Relaxed structures: GeS

In GeS, every S atom was replaced by O, Se or Te. Each began in the structure of GeS, and the atoms and the lattice relaxed within its symmetry.

GeS (Pmma), unstable to distortion according to a learned potential, relaxed in r2SCAN+D3(BJ) (VASP):
{"group": "Pmma", "cell": {"a": 4.137, "b": 3.409, "c": 7.429}, "sites": [["Ge", "2e", 0.25, 0, 0.9085], ["S", "2f", 0.25, 0.5, 0.7141]]}

GeS (Pmma), unstable to distortion according to a learned potential, relaxed in rev-vdW-DF2 (VASP):
{"group": "Pmma", "cell": {"a": 4.207, "b": 3.433, "c": 7.368}, "sites": [["Ge", "2e", 0.25, 0, 0.9063], ["S", "2f", 0.25, 0.5, 0.7071]]}

GeS (Pmma), unstable to distortion according to a learned potential, relaxed in LDA (GPAW):
{"group": "Pmma", "cell": {"a": 4.135, "b": 3.383, "c": 7.176}, "sites": [["Ge", "2e", 0.25, 0, 0.906], ["S", "2f", 0.25, 0.5, 0.7028]]}

GeS (Pmma), unstable to distortion according to a learned potential, relaxed in r2SCAN+rVV10 (VASP):
{"group": "Pmma", "cell": {"a": 4.143, "b": 3.418, "c": 7.442}, "sites": [["Ge", "2e", 0.25, 0, 0.9087], ["S", "2f", 0.25, 0.5, 0.7138]]}

GeO (Pmma), unstable to distortion according to a learned potential, relaxed in r2SCAN+D3(BJ) (VASP):
{"group": "Pmma", "cell": {"a": 4.344, "b": 2.938, "c": 5.385}, "sites": [["Ge", "2e", 0.25, 0, 0.8814], ["O", "2f", 0.25, 0.5, 0.6898]]}

GeO (Pmma), unstable to distortion according to a learned potential, relaxed in rev-vdW-DF2 (VASP):
{"group": "Pmma", "cell": {"a": 4.489, "b": 2.958, "c": 5.29}, "sites": [["Ge", "2e", 0.25, 0, 0.8813], ["O", "2f", 0.25, 0.5, 0.6825]]}

GeO (Pmma), unstable to distortion according to a learned potential, relaxed in r2SCAN+rVV10 (VASP):
{"group": "Pmma", "cell": {"a": 4.366, "b": 2.952, "c": 5.34}, "sites": [["Ge", "2e", 0.25, 0, 0.8812], ["O", "2f", 0.25, 0.5, 0.6859]]}

GeSe (Pmma), unstable to distortion according to a learned potential, relaxed in r2SCAN+D3(BJ) (VASP):
{"group": "Pmma", "cell": {"a": 4.168, "b": 3.588, "c": 7.701}, "sites": [["Ge", "2e", 0.25, 0, 0.912], ["Se", "2f", 0.25, 0.5, 0.7101]]}

GeSe (Pmma), unstable to distortion according to a learned potential, relaxed in rev-vdW-DF2 (VASP):
{"group": "Pmma", "cell": {"a": 4.237, "b": 3.622, "c": 7.685}, "sites": [["Ge", "2e", 0.25, 0, 0.9101], ["Se", "2f", 0.25, 0.5, 0.704]]}

GeSe (Pmma), unstable to distortion according to a learned potential, relaxed in r2SCAN+rVV10 (VASP):
{"group": "Pmma", "cell": {"a": 4.17, "b": 3.594, "c": 7.714}, "sites": [["Ge", "2e", 0.25, 0, 0.9121], ["Se", "2f", 0.25, 0.5, 0.7101]]}

GeTe (Pmma), unstable to distortion according to a learned potential, relaxed in r2SCAN+D3(BJ) (VASP):
{"group": "Pmma", "cell": {"a": 4.252, "b": 3.885, "c": 8.288}, "sites": [["Ge", "2e", 0.25, 0, 0.9188], ["Te", "2f", 0.25, 0.5, 0.7118]]}

GeTe (Pmma), unstable to distortion according to a learned potential, relaxed in rev-vdW-DF2 (VASP):
{"group": "Pmma", "cell": {"a": 4.294, "b": 3.913, "c": 8.25}, "sites": [["Ge", "2e", 0.25, 0, 0.9168], ["Te", "2f", 0.25, 0.5, 0.7043]]}

GeTe (Pmma), unstable to distortion according to a learned potential, relaxed in LDA (GPAW):
{"group": "Pmma", "cell": {"a": 4.187, "b": 3.834, "c": 7.976}, "sites": [["Ge", "2e", 0.25, 0, 0.9155], ["Te", "2f", 0.25, 0.5, 0.6987]]}

GeTe (Pmma), unstable to distortion according to a learned potential, relaxed in r2SCAN+rVV10 (VASP):
{"group": "Pmma", "cell": {"a": 4.252, "b": 3.891, "c": 8.307}, "sites": [["Ge", "2e", 0.25, 0, 0.919], ["Te", "2f", 0.25, 0.5, 0.712]]}

GeSe (Pmma), held on the lattice of GeS, relaxed in r2SCAN+D3(BJ) (VASP):
{"group": "Pmma", "cell": {"a": 4.136, "b": 3.408, "c": 7.424}, "sites": [["Ge", "2e", 0.25, 0, 0.9093], ["Se", "2f", 0.25, 0.5, 0.6942]]}

GeSe (Pmma), held on the lattice of GeS, relaxed in rev-vdW-DF2 (VASP):
{"group": "Pmma", "cell": {"a": 4.207, "b": 3.433, "c": 7.367}, "sites": [["Ge", "2e", 0.25, 0, 0.9077], ["Se", "2f", 0.25, 0.5, 0.6866]]}

GeSe (Pmma), held on the lattice of GeS, relaxed in r2SCAN+rVV10 (VASP):
{"group": "Pmma", "cell": {"a": 4.142, "b": 3.418, "c": 7.441}, "sites": [["Ge", "2e", 0.25, 0, 0.9094], ["Se", "2f", 0.25, 0.5, 0.6942]]}
